Relaxed structures: LiTaF3

A uniaxial stress strained LiTaF3 along [1-100]. Positive strain is tensile. Indices refer to the conventional cell of the ordered crystal (P63/mmc). The atoms and the rest of the lattice relaxed, so that the only stress is the imposed one.

LiTaF3 (P63/mmc), -0.8% uniaxial strain along [1-100], relaxed in PBEsol:
{"group": "Cmcm", "cell": {"a": 5.511, "b": 9.399, "c": 6.604}, "sites": [["F", "4c", 0, 0.1433, 0.75], ["F", "8g", 0.2116, 0.072, 0.25], ["Li", "4c", 0, 0.336, 0.75], ["Ta", "4a", 0, 0, 0]]}

LiTaF3 (P63/mmc), -1.6% uniaxial strain along [1-100], relaxed in PBEsol:
{"group": "Cmcm", "cell": {"a": 5.549, "b": 9.323, "c": 6.604}, "sites": [["F", "4c", 0, 0.1444, 0.75], ["F", "8g", 0.2098, 0.073, 0.25], ["Li", "4c", 0, 0.3387, 0.75], ["Ta", "4a", 0, 0, 0]]}

LiTaF3 (P63/mmc), -2.4% uniaxial strain along [1-100], relaxed in PBEsol:
{"group": "Cmcm", "cell": {"a": 5.586, "b": 9.247, "c": 6.604}, "sites": [["F", "4c", 0, 0.1454, 0.75], ["F", "8g", 0.2082, 0.0739, 0.25], ["Li", "4c", 0, 0.3414, 0.75], ["Ta", "4a", 0, 0, 0]]}

LiTaF3 (P63/mmc), -2.4% uniaxial strain along [1-100], other dimensions held, relaxed in PBEsol:
{"group": "Cmcm", "cell": {"a": 5.47, "b": 9.247, "c": 6.603}, "sites": [["F", "4c", 0, 0.1447, 0.75], ["F", "8g", 0.2117, 0.073, 0.25], ["Li", "4c", 0, 0.3376, 0.75], ["Ta", "4a", 0, 0, 0]]}
